Relaxed structures: SiSn

Biaxial strain was applied to SiSn in the (001) plane. Positive strain is tensile. Indices refer to the conventional cell of the ordered crystal (Cm). The atoms and the rest of the lattice relaxed, so that the only stress is the imposed one.

SiSn (Cm), -1.5% biaxial strain in the (001) plane, relaxed in r2SCAN:
{"group": "Cm", "cell": {"a": 13.827, "b": 4.147, "c": 6.069, "beta": 114.68}, "sites": [["Si", "2a", 0.337, 0.5, 0.0587], ["Si", "2a", 0.3436, 0, 0.8574], ["Si", "2a", 0.4882, 0, 0.7538], ["Sn", "2a", 0.1672, 0.5, 0.1363], ["Sn", "2a", 0.1776, 0, 0.4453], ["Sn", "2a", 0.4864, 0.5, 0.4986]]}

SiSn (Cm), -1.5% biaxial strain in the (001) plane, relaxed in PBEsol:
{"group": "Cm", "cell": {"a": 13.772, "b": 4.132, "c": 6.056, "beta": 114.64}, "sites": [["Si", "2a", 0.3372, 0.5, 0.058], ["Si", "2a", 0.3437, 0, 0.8586], ["Si", "2a", 0.4882, 0, 0.7537], ["Sn", "2a", 0.1671, 0.5, 0.1352], ["Sn", "2a", 0.1779, 0, 0.4468], ["Sn", "2a", 0.4858, 0.5, 0.4978]]}

SiSn (Cm), -0.75% biaxial strain in the (001) plane, relaxed in r2SCAN:
{"group": "Cm", "cell": {"a": 13.933, "b": 4.179, "c": 6.044, "beta": 114.82}, "sites": [["Si", "2a", 0.3367, 0.5, 0.0582], ["Si", "2a", 0.3437, 0, 0.8573], ["Si", "2a", 0.4881, 0, 0.7539], ["Sn", "2a", 0.1675, 0.5, 0.1366], ["Sn", "2a", 0.1772, 0, 0.4445], ["Sn", "2a", 0.4868, 0.5, 0.4994]]}

SiSn (Cm), -0.75% biaxial strain in the (001) plane, relaxed in PBEsol:
{"group": "Cm", "cell": {"a": 13.877, "b": 4.164, "c": 6.026, "beta": 114.79}, "sites": [["Si", "2a", 0.3368, 0.5, 0.0573], ["Si", "2a", 0.3438, 0, 0.8585], ["Si", "2a", 0.488, 0, 0.7538], ["Sn", "2a", 0.1676, 0.5, 0.1357], ["Sn", "2a", 0.1774, 0, 0.4459], ["Sn", "2a", 0.4863, 0.5, 0.4987]]}

SiSn (Cm), +0.75% biaxial strain in the (001) plane, relaxed in r2SCAN:
{"group": "Cm", "cell": {"a": 14.143, "b": 4.242, "c": 5.998, "beta": 115.08}, "sites": [["Si", "2a", 0.3362, 0.5, 0.0575], ["Si", "2a", 0.344, 0, 0.857], ["Si", "2a", 0.4878, 0, 0.7541], ["Sn", "2a", 0.1682, 0.5, 0.1372], ["Sn", "2a", 0.1764, 0, 0.4432], ["Sn", "2a", 0.4875, 0.5, 0.5011]]}

SiSn (Cm), +0.75% biaxial strain in the (001) plane, relaxed in PBEsol:
{"group": "Cm", "cell": {"a": 14.087, "b": 4.226, "c": 5.972, "beta": 115.06}, "sites": [["Si", "2a", 0.3362, 0.5, 0.0563], ["Si", "2a", 0.3441, 0, 0.8583], ["Si", "2a", 0.4877, 0, 0.7542], ["Sn", "2a", 0.1683, 0.5, 0.1363], ["Sn", "2a", 0.1765, 0, 0.4445], ["Sn", "2a", 0.4871, 0.5, 0.5005]]}

SiSn (Cm), +1.5% biaxial strain in the (001) plane, relaxed in r2SCAN:
{"group": "Cm", "cell": {"a": 14.17, "b": 4.274, "c": 5.975, "beta": 114.53}, "sites": [["Si", "2a", 0.336, 0.5, 0.6149], ["Si", "2a", 0.3441, 0, 0.8315], ["Si", "2a", 0.4877, 0, 0.2211], ["Sn", "2a", 0.1684, 0.5, 0.1994], ["Sn", "2a", 0.176, 0, 0.9094], ["Sn", "2a", 0.4878, 0.5, 0.4738]]}

SiSn (Cm), +1.5% biaxial strain in the (001) plane, relaxed in PBEsol:
{"group": "Cm", "cell": {"a": 14.113, "b": 4.258, "c": 5.946, "beta": 114.5}, "sites": [["Si", "2a", 0.336, 0.5, 0.6162], ["Si", "2a", 0.3443, 0, 0.8304], ["Si", "2a", 0.4876, 0, 0.2209], ["Sn", "2a", 0.1686, 0.5, 0.2006], ["Sn", "2a", 0.1761, 0, 0.9084], ["Sn", "2a", 0.4875, 0.5, 0.4736]]}

SiSn (Cm), +1.5% biaxial strain in the (001) plane, other dimensions held, relaxed in r2SCAN:
{"group": "Cm", "cell": {"a": 14.208, "b": 4.274, "c": 6.037, "beta": 114.93}, "sites": [["Si", "2a", 0.3362, 0.5, 0.6147], ["Si", "2a", 0.344, 0, 0.8316], ["Si", "2a", 0.4877, 0, 0.2212], ["Sn", "2a", 0.1683, 0.5, 0.1989], ["Sn", "2a", 0.1761, 0, 0.9099], ["Sn", "2a", 0.4877, 0.5, 0.4737]]}

SiSn (Cm), +1.5% biaxial strain in the (001) plane, other dimensions held, relaxed in PBEsol:
{"group": "Cm", "cell": {"a": 14.157, "b": 4.258, "c": 6.014, "beta": 114.96}, "sites": [["Si", "2a", 0.3362, 0.5, 0.6159], ["Si", "2a", 0.3442, 0, 0.8305], ["Si", "2a", 0.4876, 0, 0.2211], ["Sn", "2a", 0.1684, 0.5, 0.2], ["Sn", "2a", 0.1763, 0, 0.909], ["Sn", "2a", 0.4873, 0.5, 0.4735]]}
